Relaxed structures: Ca2Ir4ZnGe3

One point defect at a time was put into Ca2Ir4ZnGe3: Ca vacancy; Ge-on-Ir antisite (site 2 of 3); Ir vacancy (site 3 of 3). The perfect cell has 30 atoms. Its lattice was held, and the atoms relaxed.

A neutral Ca vacancy in Ca2Ir4ZnGe3 (P-4m2), 30-atom cell, relaxed in r2SCAN:
29
Lattice="4.1738 4.1738 0 -8.3477 4.1738 0 0 0 10.2362" pbc="T T T"
Ir -2.089 2.079 0.004
Ir 2.09 2.095 0.004
Ir -4.174 4.174 0.014
Ir 0.007 4.176 0.006
Ir 4.167 4.172 0.006
Ir -2.087 6.261 0.016
Ge -2.06 4.144 1.323
Ge -6.287 4.203 1.323
Ge 2.087 4.174 1.332
Ca -4.181 6.27 2.571
Ca 0.007 6.252 2.571
Ir -6.232 4.153 3.75
Ir -2.116 4.194 3.75
Ir 2.087 4.174 3.751
Ge 0.001 0.059 5.07
Zn -2.032 2.09 5.067
Zn 2.032 2.084 5.067
Ge -0.001 4.115 5.07
Ge -4.174 4.174 5.138
Zn -2.087 6.261 5.142
Ir 0 2.087 6.524
Ir 0.039 6.219 6.476
Ir -4.213 6.302 6.476
Ca -6.255 4.168 7.676
Ca -2.093 4.18 7.676
Ca 2.087 4.174 7.667
Ge -4.179 6.267 8.926
Ge 0.005 6.255 8.926
Ge 0 2.087 8.953

A neutral Ca vacancy in Ca2Ir4ZnGe3 (P-4m2), 30-atom cell, relaxed in PBEsol:
29
Lattice="4.1437 4.1437 0 -8.2875 4.1437 0 0 0 10.2562" pbc="T T T"
Ir -2.075 2.062 0
Ir 2.075 2.082 0
Ir -4.144 4.144 0.018
Ir 0.009 4.146 0.001
Ir 4.135 4.141 0.001
Ir -2.072 6.216 0.019
Ge -2.041 4.11 1.336
Ge 2.072 4.144 1.346
Ge -6.247 4.177 1.336
Ca -4.15 6.223 2.577
Ca 0.006 6.208 2.577
Ir -6.179 4.12 3.753
Ir 2.072 4.144 3.754
Ir -2.109 4.168 3.753
Ge 0.006 0.06 5.075
Zn -2.024 2.076 5.079
Zn 2.024 2.068 5.079
Ge -0.006 4.084 5.075
Ge -4.144 4.144 5.16
Zn -2.072 6.216 5.158
Ir 0 2.072 6.538
Ir 0.038 6.169 6.496
Ir -4.182 6.263 6.496
Ca -6.208 4.138 7.691
Ca -2.079 4.15 7.691
Ca 2.072 4.144 7.677
Ge -4.145 6.218 8.933
Ge 0.001 6.213 8.933
Ge 0 2.072 8.957

A neutral Ge-on-Ir antisite (site 2 of 3) in Ca2Ir4ZnGe3 (P-4m2), 30-atom cell, relaxed in r2SCAN:
{"group": "C222", "cell": {"a": 5.903, "b": 17.708, "c": 10.236}, "sites": [["Ca", "4k", 0.25, 0.25, 0.7474], ["Ca", "8l", 0.2482, 0.4166, 0.2518], ["Ge", "2b", 0, 0.5, 0], ["Ge", "2d", 0, 0, 0.5], ["Ge", "4h", 0, 0.333, 0.5], ["Ge", "4k", 0.25, 0.25, 0.1308], ["Ge", "8l", 0.2446, 0.086, 0.8663], ["Ir", "2a", 0, 0, 0], ["Ir", "4g", 0, 0.1656, 0], ["Ir", "4g", 0, 0.3311, 0], ["Ir", "4k", 0.25, 0.25, 0.367], ["Ir", "8l", 0.25, 0.4163, 0.6313], ["Zn", "2c", 0, 0.5, 0.5], ["Zn", "4h", 0, 0.1672, 0.5]]}

A neutral Ge-on-Ir antisite (site 2 of 3) in Ca2Ir4ZnGe3 (P-4m2), 30-atom cell, relaxed in PBEsol:
{"group": "C222", "cell": {"a": 5.86, "b": 17.58, "c": 10.256}, "sites": [["Ca", "4k", 0.25, 0.25, 0.7477], ["Ca", "8l", 0.2481, 0.4165, 0.2522], ["Ge", "2b", 0, 0.5, 0], ["Ge", "2d", 0, 0, 0.5], ["Ge", "4h", 0, 0.3327, 0.5], ["Ge", "4k", 0.25, 0.25, 0.1312], ["Ge", "8l", 0.2435, 0.086, 0.8652], ["Ir", "2a", 0, 0, 0], ["Ir", "4g", 0, 0.1658, 0], ["Ir", "4g", 0, 0.3317, 0], ["Ir", "4k", 0.25, 0.25, 0.3659], ["Ir", "8l", 0.2499, 0.4162, 0.6316], ["Zn", "2c", 0, 0.5, 0.5], ["Zn", "4h", 0, 0.1674, 0.5]]}

A neutral Ir vacancy (site 3 of 3) in Ca2Ir4ZnGe3 (P-4m2), 30-atom cell, relaxed in r2SCAN:
29
Lattice="4.1738 4.1738 0 -8.3477 4.1738 0 0 0 10.2362" pbc="T T T"
Ir -2.095 2.089 0.01
Ir 0.003 4.187 0.002
Ir -6.253 6.258 0.01
Ir -4.177 8.334 0.002
Ge -6.251 4.153 1.319
Ge -2.097 4.195 1.319
Ge 2.087 4.174 1.348
Ca 0 2.087 2.495
Ca -4.153 2.101 2.578
Ca -4.195 6.247 2.578
Ir -2.028 4.135 3.763
Ir -6.32 4.213 3.763
Ir 2.087 4.174 3.804
Ge -4.174 4.174 5.075
Ge 0.019 4.203 5.131
Zn -2.087 6.261 5.115
Ge -4.193 8.318 5.131
Zn -1.842 2.09 5.198
Zn 1.842 2.084 5.198
Ir -4.081 2.109 6.437
Ir -4.267 6.239 6.437
Ca -6.267 4.137 7.658
Ca -2.081 4.211 7.658
Ca 2.087 4.174 7.693
Ge -4.157 2.081 8.877
Ge -4.191 6.267 8.877
Ge 0 2.087 8.95
Ir -4.174 4.174 10.195
Ir -2.087 6.261 10.193

A neutral Ir vacancy (site 3 of 3) in Ca2Ir4ZnGe3 (P-4m2), 30-atom cell, relaxed in PBEsol:
29
Lattice="4.1437 4.1437 0 -8.2875 4.1437 0 0 0 10.2562" pbc="T T T"
Ir -2.076 2.075 0.003
Ir -6.212 6.213 0.003
Ge -6.206 4.125 1.33
Ge -2.082 4.163 1.33
Ge 2.072 4.144 1.352
Ca 0 2.072 2.497
Ca -4.125 2.081 2.584
Ca -4.162 6.206 2.584
Ir -2.007 4.092 3.768
Ir 2.072 4.144 3.802
Ir -6.28 4.196 3.768
Ge -4.144 4.144 5.068
Zn -2.072 6.216 5.119
Zn -1.807 2.068 5.237
Zn 1.807 2.075 5.237
Ge 4.12 4.12 5.156
Ge 0.024 4.168 5.156
Ir -4.051 2.103 6.453
Ir -4.237 6.185 6.453
Ca -6.222 4.101 7.673
Ca 2.072 4.144 7.715
Ca -2.065 4.186 7.673
Ge -4.126 2.066 8.885
Ge 0 2.072 8.93
Ge -4.161 6.222 8.885
Ir -4.144 4.144 10.215
Ir -2.072 6.216 10.214
Ir 0.002 4.153 10.251
Ir -4.145 8.278 10.251
